Relaxed structures: MgCdSSe

A uniaxial stress strained MgCdSSe along [0001]. Positive strain is tensile. Indices refer to the conventional cell of the ordered crystal (R3m). The atoms and the rest of the lattice relaxed, so that the only stress is the imposed one.

MgCdSSe (R3m), relaxed in HSE06:
{"group": "R3m", "cell": {"a": 4.181, "c": 40.937}, "sites": [["Cd", "3a", 0, 0, 0.2498], ["Cd", "3a", 0, 0, 0.7493], ["Mg", "3a", 0, 0, 0.5038], ["Mg", "3a", 0, 0, 0.997], ["S", "3a", 0, 0, 0.1875], ["S", "3a", 0, 0, 0.9371], ["Se", "3a", 0, 0, 0.4409], ["Se", "3a", 0, 0, 0.6846]]}

MgCdSSe (R3m), -1.5% uniaxial strain along [0001], relaxed in HSE06:
{"group": "R3m", "cell": {"a": 4.199, "c": 40.323}, "sites": [["Cd", "3a", 0, 0, 0.2501], ["Cd", "3a", 0, 0, 0.7497], ["Mg", "3a", 0, 0, 0.5042], ["Mg", "3a", 0, 0, 0.9972], ["S", "3a", 0, 0, 0.1871], ["S", "3a", 0, 0, 0.9368], ["Se", "3a", 0, 0, 0.4407], ["Se", "3a", 0, 0, 0.6842]]}

MgCdSSe (R3m), -1.5% uniaxial strain along [0001], relaxed in PBEsol:
{"group": "R3m", "cell": {"a": 4.175, "c": 40.001}, "sites": [["Cd", "3a", 0, 0, 0.2501], ["Cd", "3a", 0, 0, 0.7497], ["Mg", "3a", 0, 0, 0.5044], ["Mg", "3a", 0, 0, 0.9972], ["S", "3a", 0, 0, 0.1872], ["S", "3a", 0, 0, 0.9364], ["Se", "3a", 0, 0, 0.4405], ["Se", "3a", 0, 0, 0.6844]]}

MgCdSSe (R3m), -1.5% uniaxial strain along [0001], relaxed in r2SCAN:
{"group": "R3m", "cell": {"a": 4.194, "c": 40.287}, "sites": [["Cd", "3a", 0, 0, 0.2504], ["Cd", "3a", 0, 0, 0.7499], ["Mg", "3a", 0, 0, 0.0027], ["Mg", "3a", 0, 0, 0.4958], ["S", "3a", 0, 0, 0.0631], ["S", "3a", 0, 0, 0.8129], ["Se", "3a", 0, 0, 0.3159], ["Se", "3a", 0, 0, 0.5593]]}

MgCdSSe (R3m), -0.75% uniaxial strain along [0001], relaxed in HSE06:
{"group": "R3m", "cell": {"a": 4.19, "c": 40.63}, "sites": [["Cd", "3a", 0, 0, 0.2499], ["Cd", "3a", 0, 0, 0.7495], ["Mg", "3a", 0, 0, 0.504], ["Mg", "3a", 0, 0, 0.9971], ["S", "3a", 0, 0, 0.1873], ["S", "3a", 0, 0, 0.937], ["Se", "3a", 0, 0, 0.4408], ["Se", "3a", 0, 0, 0.6844]]}

MgCdSSe (R3m), -0.75% uniaxial strain along [0001], relaxed in PBEsol:
{"group": "R3m", "cell": {"a": 4.166, "c": 40.305}, "sites": [["Cd", "3a", 0, 0, 0.2505], ["Cd", "3a", 0, 0, 0.75], ["Mg", "3a", 0, 0, 0.0029], ["Mg", "3a", 0, 0, 0.4958], ["S", "3a", 0, 0, 0.0634], ["S", "3a", 0, 0, 0.8126], ["Se", "3a", 0, 0, 0.3154], ["Se", "3a", 0, 0, 0.5594]]}

MgCdSSe (R3m), -0.75% uniaxial strain along [0001], relaxed in r2SCAN:
{"group": "R3m", "cell": {"a": 4.185, "c": 40.594}, "sites": [["Cd", "3a", 0, 0, 0.2499], ["Cd", "3a", 0, 0, 0.7494], ["Mg", "3a", 0, 0, 0.504], ["Mg", "3a", 0, 0, 0.9972], ["S", "3a", 0, 0, 0.1872], ["S", "3a", 0, 0, 0.937], ["Se", "3a", 0, 0, 0.4408], ["Se", "3a", 0, 0, 0.6843]]}

MgCdSSe (R3m), +0.75% uniaxial strain along [0001], relaxed in HSE06:
{"group": "R3m", "cell": {"a": 4.172, "c": 41.244}, "sites": [["Cd", "3a", 0, 0, 0.2508], ["Cd", "3a", 0, 0, 0.7504], ["Mg", "3a", 0, 0, 0.0032], ["Mg", "3a", 0, 0, 0.4964], ["S", "3a", 0, 0, 0.0627], ["S", "3a", 0, 0, 0.8124], ["Se", "3a", 0, 0, 0.3152], ["Se", "3a", 0, 0, 0.559]]}

MgCdSSe (R3m), +0.75% uniaxial strain along [0001], relaxed in PBEsol:
{"group": "R3m", "cell": {"a": 4.147, "c": 40.914}, "sites": [["Cd", "3a", 0, 0, 0.2508], ["Cd", "3a", 0, 0, 0.7504], ["Mg", "3a", 0, 0, 0.0032], ["Mg", "3a", 0, 0, 0.4961], ["S", "3a", 0, 0, 0.0631], ["S", "3a", 0, 0, 0.8122], ["Se", "3a", 0, 0, 0.315], ["Se", "3a", 0, 0, 0.5592]]}

MgCdSSe (R3m), +0.75% uniaxial strain along [0001], relaxed in r2SCAN:
{"group": "R3m", "cell": {"a": 4.167, "c": 41.207}, "sites": [["Cd", "3a", 0, 0, 0.2509], ["Cd", "3a", 0, 0, 0.7504], ["Mg", "3a", 0, 0, 0.0031], ["Mg", "3a", 0, 0, 0.4963], ["S", "3a", 0, 0, 0.0626], ["S", "3a", 0, 0, 0.8124], ["Se", "3a", 0, 0, 0.3153], ["Se", "3a", 0, 0, 0.5589]]}

MgCdSSe (R3m), +1.5% uniaxial strain along [0001], relaxed in HSE06:
{"group": "R3m", "cell": {"a": 4.163, "c": 41.551}, "sites": [["Cd", "3a", 0, 0, 0.251], ["Cd", "3a", 0, 0, 0.7505], ["Mg", "3a", 0, 0, 0.0033], ["Mg", "3a", 0, 0, 0.4965], ["S", "3a", 0, 0, 0.0626], ["S", "3a", 0, 0, 0.8122], ["Se", "3a", 0, 0, 0.315], ["Se", "3a", 0, 0, 0.5589]]}

MgCdSSe (R3m), +1.5% uniaxial strain along [0001], relaxed in PBEsol:
{"group": "R3m", "cell": {"a": 4.138, "c": 41.219}, "sites": [["Cd", "3a", 0, 0, 0.2495], ["Cd", "3a", 0, 0, 0.749], ["Mg", "3a", 0, 0, 0.5037], ["Mg", "3a", 0, 0, 0.9967], ["S", "3a", 0, 0, 0.1879], ["S", "3a", 0, 0, 0.937], ["Se", "3a", 0, 0, 0.441], ["Se", "3a", 0, 0, 0.6852]]}

MgCdSSe (R3m), +1.5% uniaxial strain along [0001], relaxed in r2SCAN:
{"group": "R3m", "cell": {"a": 4.157, "c": 41.514}, "sites": [["Cd", "3a", 0, 0, 0.2494], ["Cd", "3a", 0, 0, 0.7489], ["Mg", "3a", 0, 0, 0.5035], ["Mg", "3a", 0, 0, 0.9968], ["S", "3a", 0, 0, 0.1878], ["S", "3a", 0, 0, 0.9375], ["Se", "3a", 0, 0, 0.4412], ["Se", "3a", 0, 0, 0.6849]]}

MgCdSSe (R3m), +1.5% uniaxial strain along [0001], other dimensions held, relaxed in HSE06:
{"group": "R3m", "cell": {"a": 4.181, "c": 41.551}, "sites": [["Cd", "3a", 0, 0, 0.2509], ["Cd", "3a", 0, 0, 0.7504], ["Mg", "3a", 0, 0, 0.0032], ["Mg", "3a", 0, 0, 0.4965], ["S", "3a", 0, 0, 0.0626], ["S", "3a", 0, 0, 0.8122], ["Se", "3a", 0, 0, 0.3151], ["Se", "3a", 0, 0, 0.559]]}

MgCdSSe (R3m), +1.5% uniaxial strain along [0001], other dimensions held, relaxed in PBEsol:
{"group": "R3m", "cell": {"a": 4.156, "c": 41.219}, "sites": [["Cd", "3a", 0, 0, 0.2509], ["Cd", "3a", 0, 0, 0.7505], ["Mg", "3a", 0, 0, 0.0033], ["Mg", "3a", 0, 0, 0.4963], ["S", "3a", 0, 0, 0.063], ["S", "3a", 0, 0, 0.8121], ["Se", "3a", 0, 0, 0.3149], ["Se", "3a", 0, 0, 0.5592]]}

MgCdSSe (R3m), +1.5% uniaxial strain along [0001], other dimensions held, relaxed in r2SCAN:
{"group": "R3m", "cell": {"a": 4.176, "c": 41.514}, "sites": [["Cd", "3a", 0, 0, 0.2495], ["Cd", "3a", 0, 0, 0.749], ["Mg", "3a", 0, 0, 0.5036], ["Mg", "3a", 0, 0, 0.9968], ["S", "3a", 0, 0, 0.1877], ["S", "3a", 0, 0, 0.9374], ["Se", "3a", 0, 0, 0.4411], ["Se", "3a", 0, 0, 0.6849]]}
